Orthorhombic Ga5PAs3Sb from first principles

This crystal was modelled from Al5PAs3Sb (Imm2; itself made from AlAs by substitution) by replacing Al by Ga.

How was it computed?
The geometry is from r2SCAN (our DFT code, 500 eV cutoff) under symmetry constraints. Single-point runs followed with the hybrid HSE06 (our DFT code).

Computing times, on virtual CPUs of a shared AMD EPYC server
Method | k-points | One run
r2SCAN (our DFT code) | 6×6×6 | 1.9 min on 1 CPU
r2SCAN+D3(BJ)-ATM (our DFT code) | 6×6×6 | 80 s on 1 CPU
HSEsol (VASP) | 3×3×3 | not given
HSE06 (our DFT code) | 3×3×3 | 94 s on 1 CPU
One run is the wall time to compute the 10-atom cell from scratch, at fixed geometry with those k-points, plus any analysis of its bands, orbitals and charges, which differs between methods.

Spin-orbit coupling is left out of the properties listed below, though the crystal holds Sb. The formation energy's elemental references include orthorhombic P. For the thermal conductivity, force constants were fitted to randomly displaced supercells, with k-meshes of their own, for the phonons' Boltzmann equation with three-phonon, four-phonon and isotope scattering. The crystal is perfect, ordered and at its 0 K volume, and conduction and scattering by electrons are left out. With r2SCAN or PBEsol, half of about 90 measured crystals came within a fifth and nine in ten within a factor of 2, not counting the softest and most anharmonic, for which no value is given. A random alloy can conduct several times less than an ordered one, and tens of times less if its masses differ widely. A learned potential lacks long-range dipole forces, and is typically 10 to 25% from DFT.

Where are the atoms?
data_Ga5PAs3Sb
_symmetry_space_group_name_H-M 'Imm2'
_symmetry_Int_Tables_number 44
_cell_length_a 4.045
_cell_length_b 4.046
_cell_length_c 28.548
_cell_angle_alpha 90
_cell_angle_beta 90
_cell_angle_gamma 90
loop_
_atom_site_label
_atom_site_fract_x
_atom_site_fract_y
_atom_site_fract_z
Ga1 0 0 0.0046
Ga2 0 0 0.6031
Ga3 0 0 0.2014
Ga4 0 0 0.7996
Ga5 0 0 0.3913
P1 0 0.5 0.3455
As1 0.5 0 0.0538
As2 0 0.5 0.1522
As3 0.5 0 0.2505
Sb1 0.5 0 0.448

What does the calculation predict?
Property | Method and value
Band gap (eV) | r2SCAN gives 0.73, HSE06 gives 1.16
Formation energy (eV/atom) | r2SCAN gives −0.393
Volume per atom (Å³) | r2SCAN gives 23.36
Mean lattice thermal conductivity at 300 K (W/(m K)) | r2SCAN gives 22.9

In r2SCAN the gap is direct; the valence edge is mainly Sb p and As p; the conduction edge is mainly Ga s and As s. PBEsol in our DFT code disagrees on the band gap, giving 0.27 eV. Local-orbital vdW-DF in the program SIESTA disagrees on the band gap, giving 0.42 eV.

What is known of its stability?
At 0 K, r2SCAN finds no imaginary vibration at the zone centre.